Relaxed structures: Mg2B

In Mg2B, one B atom in 18 was replaced by C, P or S. All runs used one cell of 54 atoms, in which the atoms and the lattice relaxed.

Mg2B (C2/m), relaxed in r2SCAN:
{"group": "C2/m", "cell": {"a": 5.457, "b": 3.149, "c": 11.153, "beta": 99.08}, "sites": [["B", "4i", 0.1672, 0.5, 0.0013], ["Mg", "4i", 0.0483, 0, 0.1487], ["Mg", "4i", 0.2051, 0, 0.6158]]}

Mg2B (C2/m), relaxed in PBEsol:
{"group": "C2/m", "cell": {"a": 5.449, "b": 3.143, "c": 11.124, "beta": 99.05}, "sites": [["B", "4i", 0.1671, 0.5, 0.0011], ["Mg", "4i", 0.0482, 0, 0.1487], ["Mg", "4i", 0.2053, 0, 0.616]]}

Mg2B (C2/m), relaxed in HSE06:
{"group": "C2/m", "cell": {"a": 5.458, "b": 3.149, "c": 11.176, "beta": 99.02}, "sites": [["B", "4i", 0.1672, 0.5, 0.0013], ["Mg", "4i", 0.0481, 0, 0.1485], ["Mg", "4i", 0.2052, 0, 0.6159]]}

Mg2B (C2/m), relaxed in HISS:
{"group": "C2/m", "cell": {"a": 5.445, "b": 3.143, "c": 11.194, "beta": 99.0}, "sites": [["B", "4i", 0.1672, 0.5, 0.0013], ["Mg", "4i", 0.0481, 0, 0.1481], ["Mg", "4i", 0.2052, 0, 0.616]]}

C substituting for B in Mg2B (C2/m), 1 in 18, relaxed in r2SCAN:
54
Lattice="4.6893 -8.1262 0.0134 4.6928 8.1282 0 -1.5476 0.8935 11.0593" pbc="T T T"
B 4.698 -4.509 0.026
B 3.071 -1.773 0.02
B 6.254 -1.814 0.026
B 1.564 0.839 0.019
B 4.69 0.903 0.02
B 7.82 0.904 0.027
B 3.12 3.617 0.016
B 6.256 3.615 0.02
B 4.748 6.355 0.019
Mg 1.564 2.7 1.65
Mg 3.137 5.424 1.65
Mg 3.124 -5.416 1.656
Mg 1.562 -2.717 1.688
Mg 4.68 -2.702 1.658
Mg -0.007 0.004 1.686
Mg 3.134 0.005 1.688
Mg 6.253 0.002 1.656
Mg 4.691 2.711 1.65
Mg 3.133 3.61 4.246
Mg 4.696 -4.516 4.254
Mg 3.136 -1.81 4.255
Mg 6.259 -1.808 4.254
Mg 1.572 0.905 4.251
Mg 4.699 0.904 4.26
Mg 7.819 0.905 4.266
Mg 6.26 3.607 4.26
Mg 4.695 6.314 4.251
Mg 3.136 -5.42 6.822
Mg 1.574 -2.718 6.814
Mg 4.702 -2.715 6.827
Mg 0.009 -0.005 6.804
Mg 3.141 -0.004 6.814
Mg 6.262 -0.006 6.822
Mg 1.575 2.707 6.81
Mg 4.7 2.705 6.825
Mg 3.136 5.411 6.81
Mg 4.707 -4.534 9.423
Mg 3.137 -1.811 9.417
Mg 6.28 -1.81 9.423
Mg 1.585 0.896 9.382
Mg 4.709 0.893 9.424
Mg 7.832 0.897 9.393
Mg 3.145 3.603 9.419
Mg 6.274 3.603 9.424
Mg 4.709 6.308 9.382
B 1.553 -2.702 11.049
C 0.017 -0.01 11.045
B 3.116 0.006 11.049
B 1.579 2.669 11.046
B 3.171 5.426 11.046
B 3.144 -5.459 11.058
B 4.707 -2.718 11.056
B 6.3 0.007 11.058
B 4.708 2.7 11.054

C substituting for B in Mg2B (C2/m), 1 in 18, relaxed in PBEsol:
54
Lattice="4.6809 -8.1055 0.0107 4.6791 8.1045 0 -1.5474 0.8934 11.0756" pbc="T T T"
B 4.688 -4.499 0.021
B 3.058 -1.765 0.016
B 6.24 -1.81 0.021
B 1.56 0.828 0.015
B 4.679 0.899 0.016
B 7.801 0.899 0.022
B 3.113 3.606 0.012
B 6.24 3.603 0.016
B 4.742 6.339 0.015
Mg 1.559 2.691 1.646
Mg 4.679 2.701 1.647
Mg 3.128 5.409 1.646
Mg 3.119 -5.402 1.652
Mg 1.56 -2.712 1.69
Mg 4.669 -2.696 1.652
Mg -0.01 0.006 1.688
Mg 3.129 0.005 1.69
Mg 6.238 0 1.652
Mg 3.124 3.599 4.247
Mg 4.685 -4.504 4.254
Mg 3.129 -1.806 4.257
Mg 6.244 -1.805 4.254
Mg 1.566 0.902 4.254
Mg 4.688 0.9 4.262
Mg 7.799 0.9 4.268
Mg 6.243 3.595 4.262
Mg 4.681 6.297 4.254
Mg 3.129 -5.404 6.832
Mg 1.57 -2.71 6.825
Mg 4.69 -2.708 6.84
Mg 0.006 -0.004 6.821
Mg 3.132 -0.005 6.825
Mg 6.244 -0.008 6.832
Mg 1.568 2.702 6.821
Mg 4.686 2.698 6.837
Mg 3.123 5.396 6.821
Mg 4.694 -4.522 9.44
Mg 3.126 -1.805 9.435
Mg 6.264 -1.804 9.44
Mg 1.58 0.896 9.395
Mg 4.695 0.891 9.44
Mg 7.807 0.896 9.404
Mg 3.133 3.594 9.436
Mg 6.255 3.593 9.44
Mg 4.693 6.288 9.395
B 3.136 -5.444 11.074
B 1.547 -2.692 11.068
B 4.693 -2.71 11.073
C 0.013 -0.008 11.067
B 3.104 0.006 11.068
B 6.282 0.006 11.074
B 1.571 2.662 11.065
B 4.693 2.694 11.071
B 3.159 5.413 11.065

C substituting for B in Mg2B (C2/m), 1 in 18, relaxed in HSE06:
54
Lattice="4.6898 -8.1243 0.0124 4.691 8.125 0 -1.5487 0.8941 11.0913" pbc="T T T"
B 4.698 -4.508 0.025
B 3.063 -1.769 0.018
B 6.254 -1.815 0.025
B 1.563 0.83 0.018
B 4.69 0.902 0.02
B 7.819 0.903 0.027
B 3.119 3.616 0.015
B 6.255 3.613 0.02
B 4.754 6.356 0.018
Mg 3.125 -5.414 1.656
Mg 1.562 -2.718 1.693
Mg 4.679 -2.701 1.657
Mg -0.009 0.005 1.691
Mg 3.135 0.006 1.693
Mg 6.251 0.001 1.656
Mg 1.563 2.698 1.65
Mg 4.69 2.709 1.651
Mg 3.136 5.422 1.65
Mg 4.695 -4.515 4.263
Mg 3.136 -1.811 4.264
Mg 6.258 -1.809 4.263
Mg 1.571 0.906 4.262
Mg 4.698 0.903 4.27
Mg 7.816 0.904 4.278
Mg 3.132 3.609 4.255
Mg 6.258 3.605 4.27
Mg 4.692 6.311 4.262
Mg 3.136 -5.417 6.842
Mg 1.573 -2.718 6.833
Mg 4.701 -2.714 6.849
Mg 0.007 -0.004 6.827
Mg 3.14 -0.004 6.833
Mg 6.259 -0.007 6.842
Mg 1.574 2.708 6.83
Mg 4.698 2.704 6.846
Mg 3.133 5.408 6.83
Mg 3.135 -1.81 9.447
Mg 1.586 0.898 9.408
Mg 7.827 0.898 9.419
Mg 3.142 3.602 9.449
Mg 4.706 6.303 9.408
Mg 4.706 -4.534 9.453
Mg 6.279 -1.809 9.453
Mg 4.708 0.893 9.454
Mg 6.271 3.602 9.454
B 3.144 -5.459 11.089
B 1.551 -2.699 11.081
B 4.705 -2.717 11.087
C 0.016 -0.009 11.078
B 3.113 0.006 11.081
B 6.299 0.006 11.089
B 1.576 2.667 11.078
B 4.706 2.7 11.086
B 3.17 5.426 11.078

C substituting for B in Mg2B (C2/m), 1 in 18, relaxed in HISS:
54
Lattice="4.677 -8.1058 0.0115 4.6813 8.1082 0 -1.5459 0.8925 11.1103" pbc="T T T"
B 4.687 -4.498 0.025
B 3.055 -1.764 0.018
B 6.238 -1.81 0.025
B 1.56 0.828 0.018
B 4.678 0.901 0.02
B 7.8 0.902 0.026
B 3.112 3.609 0.015
B 6.24 3.606 0.02
B 4.744 6.344 0.018
Mg 1.56 2.692 1.65
Mg 4.679 2.704 1.649
Mg 3.13 5.411 1.65
Mg 3.116 -5.402 1.654
Mg 1.558 -2.711 1.691
Mg 4.667 -2.695 1.656
Mg -0.008 0.005 1.69
Mg 3.127 0.006 1.691
Mg 6.237 0.002 1.654
Mg 4.683 -4.504 4.269
Mg 3.127 -1.806 4.27
Mg 6.242 -1.804 4.269
Mg 1.567 0.904 4.267
Mg 4.686 0.902 4.277
Mg 7.798 0.903 4.283
Mg 3.124 3.602 4.262
Mg 6.243 3.599 4.277
Mg 4.682 6.299 4.267
Mg 1.568 -2.711 6.845
Mg 0.007 -0.004 6.838
Mg 3.132 -0.002 6.845
Mg 1.569 2.702 6.843
Mg 3.126 5.398 6.843
Mg 3.126 -5.405 6.855
Mg 4.689 -2.707 6.861
Mg 6.244 -0.005 6.855
Mg 4.686 2.7 6.859
Mg 1.581 0.897 9.429
Mg 7.808 0.898 9.439
Mg 4.695 6.291 9.429
Mg 4.693 -4.522 9.472
Mg 3.126 -1.805 9.466
Mg 6.263 -1.803 9.472
Mg 4.695 0.893 9.474
Mg 3.134 3.596 9.47
Mg 6.256 3.596 9.474
B 3.135 -5.446 11.107
B 1.546 -2.691 11.099
B 4.693 -2.709 11.106
C 0.014 -0.008 11.096
B 3.104 0.007 11.099
B 6.284 0.008 11.107
B 1.572 2.662 11.096
B 4.694 2.695 11.104
B 3.162 5.416 11.096

P substituting for B in Mg2B (C2/m), 1 in 18, relaxed in r2SCAN:
54
Lattice="4.7362 -8.2028 0.0161 4.7357 8.2025 0 -1.5597 0.9005 11.1173" pbc="T T T"
B 4.739 -4.555 0.03
B 3.257 -1.881 0.038
B 6.314 -1.827 0.03
B 4.735 0.911 0.024
B 7.894 0.911 0.031
B 1.578 1.027 0.035
B 3.153 3.648 0.018
B 6.314 3.647 0.024
B 4.636 6.323 0.035
Mg 3.153 -5.469 1.667
Mg 4.759 -2.747 1.693
Mg 6.313 0.004 1.667
Mg 4.737 2.734 1.662
Mg 1.578 2.763 1.684
Mg 3.132 5.455 1.684
Mg 1.577 -2.829 1.764
Mg -0.084 0.048 1.76
Mg 3.239 0.049 1.764
Mg 4.738 -4.562 4.278
Mg 3.169 -1.83 4.283
Mg 6.32 -1.823 4.278
Mg 1.585 0.913 4.284
Mg 4.752 0.919 4.302
Mg 7.887 0.915 4.309
Mg 3.17 3.638 4.271
Mg 6.316 3.628 4.302
Mg 4.737 6.374 4.284
Mg 3.173 -5.461 6.846
Mg 1.603 -2.748 6.835
Mg 4.752 -2.743 6.849
Mg 0.012 -0.007 6.848
Mg 3.182 -0.014 6.835
Mg 6.316 -0.018 6.846
Mg 1.591 2.741 6.828
Mg 3.158 5.454 6.828
Mg 4.746 2.728 6.879
Mg 1.707 0.963 9.345
Mg 4.755 6.243 9.345
Mg 3.195 -1.845 9.449
Mg 7.806 0.961 9.359
Mg 4.757 -4.55 9.455
Mg 6.319 -1.845 9.455
Mg 4.756 0.899 9.477
Mg 3.177 3.634 9.471
Mg 6.335 3.634 9.477
B 3.172 -5.472 11.119
B 1.604 -2.754 11.111
B 4.756 -2.746 11.118
P 0.02 -0.011 11.066
B 3.187 -0.012 11.111
B 6.325 -0.011 11.119
B 1.603 2.732 11.107
B 4.755 2.723 11.113
B 3.172 5.449 11.107

P substituting for B in Mg2B (C2/m), 1 in 18, relaxed in PBEsol:
54
Lattice="4.7275 -8.183 0.0135 4.723 8.1804 0 -1.5594 0.9003 11.1258" pbc="T T T"
B 4.73 -4.545 0.024
B 3.25 -1.876 0.031
B 6.301 -1.824 0.024
B 4.724 0.907 0.02
B 7.876 0.906 0.025
B 1.574 1.023 0.028
B 3.146 3.637 0.014
B 6.299 3.636 0.02
B 4.624 6.306 0.028
Mg 3.147 -5.456 1.663
Mg 4.748 -2.741 1.689
Mg 6.299 0.003 1.663
Mg 4.726 2.725 1.659
Mg 1.574 2.755 1.681
Mg 3.124 5.44 1.681
Mg 1.575 -2.828 1.767
Mg -0.088 0.051 1.763
Mg 3.236 0.05 1.767
Mg 4.728 -4.551 4.275
Mg 3.162 -1.825 4.283
Mg 6.306 -1.819 4.275
Mg 1.58 0.911 4.286
Mg 4.742 0.916 4.302
Mg 7.868 0.911 4.31
Mg 3.161 3.629 4.27
Mg 6.3 3.616 4.302
Mg 4.724 6.357 4.286
Mg 1.599 -2.74 6.841
Mg 3.172 -0.014 6.841
Mg 1.584 2.736 6.834
Mg 3.146 5.44 6.834
Mg 3.165 -5.446 6.851
Mg 4.739 -2.736 6.855
Mg 0.01 -0.006 6.859
Mg 6.299 -0.018 6.851
Mg 4.732 2.722 6.885
Mg 1.699 0.961 9.353
Mg 7.786 0.959 9.365
Mg 4.74 6.228 9.353
Mg 4.744 -4.537 9.462
Mg 3.186 -1.839 9.457
Mg 6.301 -1.84 9.462
Mg 4.742 0.897 9.486
Mg 3.165 3.626 9.481
Mg 6.317 3.625 9.486
B 3.162 -5.457 11.128
B 1.596 -2.746 11.121
B 4.742 -2.738 11.126
P 0.017 -0.01 11.087
B 3.176 -0.009 11.121
B 6.307 -0.01 11.128
B 1.596 2.725 11.117
B 4.74 2.717 11.123
B 3.161 5.435 11.117

P substituting for B in Mg2B (C2/m), 1 in 18, relaxed in HSE06:
54
Lattice="4.7359 -8.2011 0.0152 4.7344 8.2002 0 -1.5606 0.901 11.1595" pbc="T T T"
B 4.738 -4.554 0.029
B 3.256 -1.88 0.038
B 6.313 -1.826 0.029
B 4.734 0.91 0.024
B 7.893 0.91 0.031
B 1.577 1.026 0.036
B 3.153 3.646 0.019
B 6.313 3.646 0.024
B 4.635 6.321 0.036
Mg 3.153 -5.468 1.668
Mg 4.758 -2.747 1.695
Mg 6.312 0.003 1.668
Mg 4.736 2.733 1.663
Mg 1.577 2.762 1.687
Mg 3.131 5.453 1.687
Mg 1.577 -2.832 1.77
Mg -0.087 0.05 1.766
Mg 3.242 0.05 1.77
Mg 4.738 -4.561 4.29
Mg 3.168 -1.829 4.296
Mg 6.319 -1.823 4.29
Mg 1.584 0.914 4.298
Mg 4.751 0.919 4.316
Mg 7.885 0.915 4.323
Mg 3.169 3.637 4.284
Mg 6.314 3.626 4.316
Mg 4.735 6.372 4.298
Mg 3.173 -5.459 6.872
Mg 1.603 -2.748 6.862
Mg 4.75 -2.743 6.879
Mg 0.011 -0.007 6.876
Mg 3.181 -0.014 6.862
Mg 6.314 -0.019 6.872
Mg 1.59 2.741 6.855
Mg 4.744 2.728 6.908
Mg 3.155 5.453 6.855
Mg 1.71 0.966 9.379
Mg 7.799 0.964 9.392
Mg 4.753 6.236 9.379
Mg 4.755 -4.55 9.495
Mg 3.193 -1.843 9.489
Mg 6.318 -1.843 9.495
Mg 4.754 0.899 9.518
Mg 3.174 3.634 9.512
Mg 6.333 3.634 9.518
P 0.019 -0.011 11.105
B 1.601 2.731 11.149
B 3.17 5.449 11.149
B 3.171 -5.47 11.161
B 1.602 -2.752 11.154
B 4.754 -2.745 11.159
B 3.185 -0.011 11.154
B 6.323 -0.011 11.161
B 4.753 2.723 11.155

P substituting for B in Mg2B (C2/m), 1 in 18, relaxed in HISS:
54
Lattice="4.7231 -8.1821 0.0117 4.7244 8.1829 0 -1.5609 0.9012 11.1836" pbc="T T T"
B 4.726 -4.543 0.027
B 3.247 -1.874 0.037
B 6.298 -1.821 0.027
B 4.722 0.909 0.023
B 7.874 0.909 0.028
B 1.574 1.022 0.036
B 3.146 3.639 0.019
B 6.298 3.639 0.023
B 4.626 6.309 0.036
Mg 3.145 -5.456 1.664
Mg 4.746 -2.74 1.691
Mg 6.297 0.004 1.664
Mg 4.725 2.727 1.66
Mg 1.574 2.755 1.685
Mg 3.126 5.442 1.685
Mg 1.573 -2.825 1.768
Mg -0.086 0.05 1.765
Mg 3.233 0.05 1.768
Mg 4.724 -4.549 4.294
Mg 3.158 -1.824 4.303
Mg 6.302 -1.817 4.294
Mg 1.579 0.913 4.304
Mg 4.737 0.918 4.323
Mg 7.865 0.914 4.326
Mg 3.16 3.631 4.291
Mg 6.298 3.621 4.323
Mg 4.724 6.359 4.304
Mg 3.162 -5.446 6.886
Mg 1.595 -2.739 6.877
Mg 4.736 -2.734 6.892
Mg 0.009 -0.005 6.89
Mg 3.169 -0.011 6.877
Mg 6.297 -0.015 6.886
Mg 1.584 2.736 6.871
Mg 4.73 2.724 6.924
Mg 3.147 5.443 6.871
Mg 1.701 0.966 9.403
Mg 7.777 0.965 9.413
Mg 4.738 6.227 9.403
Mg 4.739 -4.537 9.518
Mg 3.18 -1.836 9.512
Mg 6.298 -1.835 9.518
Mg 4.739 0.9 9.542
Mg 3.163 3.629 9.537
Mg 6.314 3.629 9.542
P 0.015 -0.008 11.127
B 3.16 -5.456 11.181
B 1.594 -2.743 11.176
B 4.738 -2.735 11.18
B 3.172 -0.009 11.176
B 6.304 -0.008 11.181
B 1.593 2.727 11.172
B 4.738 2.72 11.177
B 3.159 5.44 11.172

S substituting for B in Mg2B (C2/m), 1 in 18, relaxed in r2SCAN:
54
Lattice="4.7185 -8.1715 0.0084 4.7174 8.1708 0 -1.5627 0.9022 11.2028" pbc="T T T"
B 4.729 -4.534 0.024
B 3.274 -1.89 0.05
B 6.291 -1.828 0.024
B 4.713 0.905 0.018
B 7.868 0.905 0.023
B 3.134 3.638 0.02
B 6.29 3.636 0.018
B 1.572 1.055 0.05
B 4.59 6.282 0.05
Mg 3.14 -5.449 1.674
Mg 4.745 -2.74 1.721
Mg 6.289 0.005 1.674
Mg 4.721 2.722 1.672
Mg 1.573 2.756 1.719
Mg 3.117 5.43 1.719
Mg 1.571 -2.83 1.802
Mg -0.092 0.053 1.802
Mg 3.236 0.054 1.802
Mg 4.717 -4.542 4.303
Mg 3.153 -1.821 4.312
Mg 6.292 -1.814 4.303
Mg 1.575 0.911 4.319
Mg 4.731 0.918 4.336
Mg 7.855 0.912 4.34
Mg 3.157 3.625 4.303
Mg 6.288 3.614 4.336
Mg 4.716 6.352 4.319
Mg 3.156 -5.434 6.886
Mg 1.592 -2.735 6.877
Mg 4.727 -2.729 6.896
Mg 0.007 -0.004 6.903
Mg 3.165 -0.011 6.877
Mg 6.284 -0.016 6.886
Mg 1.58 2.736 6.873
Mg 4.721 2.722 6.931
Mg 3.137 5.434 6.873
Mg 1.71 0.976 9.381
Mg 7.75 0.973 9.39
Mg 4.727 6.202 9.381
Mg 4.73 -4.529 9.509
Mg 3.173 -1.832 9.503
Mg 6.287 -1.832 9.509
Mg 4.728 0.9 9.542
Mg 3.154 3.626 9.538
Mg 6.302 3.627 9.542
S 0.011 -0.006 11.124
B 3.149 -5.46 11.196
B 1.575 -2.733 11.19
B 4.729 -2.73 11.202
B 3.155 0.002 11.19
B 6.303 0.002 11.196
B 1.59 2.712 11.189
B 4.728 2.717 11.194
B 3.164 5.438 11.189

S substituting for B in Mg2B (C2/m), 1 in 18, relaxed in PBEsol:
54
Lattice="4.7057 -8.1491 0.0118 4.7045 8.1484 0 -1.5545 0.8975 11.2173" pbc="T T T"
B 4.715 -4.522 0.023
B 3.255 -1.879 0.044
B 6.273 -1.822 0.023
B 4.701 0.903 0.017
B 7.845 0.903 0.023
B 1.568 1.041 0.04
B 3.126 3.627 0.016
B 6.273 3.625 0.017
B 4.587 6.27 0.04
Mg 3.132 -5.435 1.674
Mg 4.731 -2.731 1.716
Mg 6.272 0.005 1.674
Mg 1.568 2.747 1.71
Mg 4.708 2.714 1.67
Mg 3.11 5.417 1.71
Mg 1.567 -2.827 1.809
Mg -0.097 0.056 1.807
Mg 3.232 0.057 1.809
Mg 4.705 -4.531 4.304
Mg 3.146 -1.817 4.319
Mg 6.276 -1.81 4.304
Mg 1.571 0.908 4.325
Mg 4.72 0.915 4.343
Mg 7.834 0.909 4.349
Mg 3.149 3.614 4.302
Mg 6.272 3.603 4.343
Mg 4.704 6.334 4.325
Mg 3.151 -5.42 6.9
Mg 1.591 -2.729 6.891
Mg 4.717 -2.724 6.913
Mg 0.01 -0.006 6.921
Mg 3.159 -0.014 6.891
Mg 6.27 -0.018 6.9
Mg 1.578 2.728 6.883
Mg 4.71 2.713 6.945
Mg 3.131 5.418 6.883
Mg 1.708 0.97 9.396
Mg 7.734 0.967 9.406
Mg 4.718 6.184 9.396
Mg 4.721 -4.519 9.53
Mg 3.167 -1.829 9.524
Mg 6.274 -1.829 9.53
Mg 4.719 0.895 9.562
Mg 3.15 3.614 9.557
Mg 6.289 3.614 9.562
B 3.144 -5.449 11.215
B 1.573 -2.728 11.21
B 4.72 -2.725 11.22
S 0.015 -0.009 11.158
B 3.149 0.002 11.21
B 6.291 0.002 11.215
B 1.591 2.7 11.206
B 4.719 2.708 11.213
B 3.161 5.421 11.206

S substituting for B in Mg2B (C2/m), 1 in 18, relaxed in HSE06:
54
Lattice="4.7148 -8.1665 0.0077 4.715 8.1667 0 -1.5625 0.9021 11.2626" pbc="T T T"
B 4.724 -4.531 0.025
B 6.286 -1.825 0.025
B 4.71 0.905 0.018
B 7.863 0.905 0.023
B 3.133 3.636 0.022
B 6.286 3.635 0.018
B 3.264 -1.884 0.055
B 1.571 1.046 0.055
B 4.595 6.283 0.055
Mg 3.138 -5.446 1.673
Mg 4.741 -2.737 1.723
Mg 6.286 0.005 1.673
Mg 4.718 2.72 1.672
Mg 1.572 2.754 1.72
Mg 3.116 5.428 1.72
Mg 1.57 -2.829 1.809
Mg -0.093 0.054 1.808
Mg 3.235 0.055 1.809
Mg 4.713 -4.538 4.319
Mg 3.151 -1.819 4.333
Mg 6.287 -1.813 4.319
Mg 1.573 0.911 4.34
Mg 3.154 3.623 4.32
Mg 4.713 6.349 4.34
Mg 4.727 0.919 4.357
Mg 7.85 0.912 4.359
Mg 6.283 3.614 4.357
Mg 3.154 -5.429 6.923
Mg 1.591 -2.733 6.917
Mg 4.724 -2.727 6.941
Mg 0.007 -0.004 6.942
Mg 3.163 -0.012 6.917
Mg 6.279 -0.017 6.923
Mg 1.578 2.737 6.911
Mg 3.134 5.432 6.911
Mg 4.716 2.722 6.973
Mg 1.717 0.982 9.426
Mg 7.735 0.979 9.434
Mg 4.723 6.188 9.426
Mg 4.725 -4.527 9.571
Mg 3.167 -1.829 9.566
Mg 6.283 -1.828 9.571
Mg 4.723 0.898 9.602
Mg 3.15 3.626 9.599
Mg 6.299 3.627 9.602
S 0.01 -0.006 11.166
B 1.587 2.709 11.249
B 3.163 5.437 11.249
B 3.147 -5.458 11.255
B 1.572 -2.729 11.251
B 4.725 -2.728 11.262
B 3.15 0.003 11.251
B 6.3 0.004 11.255
B 4.724 2.717 11.254

S substituting for B in Mg2B (C2/m), 1 in 18, relaxed in HISS:
54
Lattice="4.7045 -8.1504 0.004 4.7062 8.1513 0 -1.5638 0.9028 11.2809" pbc="T T T"
B 4.714 -4.523 0.022
B 6.273 -1.821 0.022
B 4.7 0.903 0.017
B 7.848 0.903 0.02
B 3.127 3.629 0.021
B 6.274 3.629 0.017
B 3.257 -1.88 0.051
B 1.569 1.044 0.051
B 4.586 6.271 0.051
Mg 3.132 -5.436 1.669
Mg 4.731 -2.731 1.718
Mg 6.273 0.006 1.669
Mg 1.569 2.747 1.718
Mg 4.709 2.715 1.668
Mg 3.112 5.418 1.718
Mg 1.567 -2.826 1.809
Mg -0.095 0.055 1.81
Mg 3.231 0.056 1.809
Mg 4.702 -4.528 4.322
Mg 3.142 -1.814 4.338
Mg 6.273 -1.808 4.322
Mg 1.569 0.91 4.345
Mg 3.146 3.618 4.326
Mg 4.703 6.338 4.345
Mg 4.716 0.918 4.362
Mg 7.833 0.912 4.362
Mg 6.269 3.608 4.362
Mg 3.144 -5.418 6.933
Mg 1.584 -2.725 6.928
Mg 4.711 -2.72 6.948
Mg 3.152 -0.009 6.928
Mg 6.264 -0.014 6.933
Mg 1.573 2.732 6.923
Mg 3.126 5.423 6.923
Mg 0.004 -0.002 6.953
Mg 4.704 2.718 6.985
Mg 1.708 0.982 9.445
Mg 4.709 6.181 9.445
Mg 7.716 0.98 9.45
Mg 4.711 -4.516 9.586
Mg 3.156 -1.822 9.582
Mg 6.266 -1.822 9.586
Mg 4.709 0.9 9.62
Mg 3.139 3.622 9.618
Mg 6.282 3.623 9.62
S 0.005 -0.003 11.193
B 3.136 -5.444 11.269
B 1.565 -2.721 11.267
B 4.711 -2.72 11.276
B 3.139 0.005 11.267
B 6.283 0.006 11.269
B 1.579 2.707 11.266
B 4.71 2.715 11.27
B 3.151 5.43 11.266
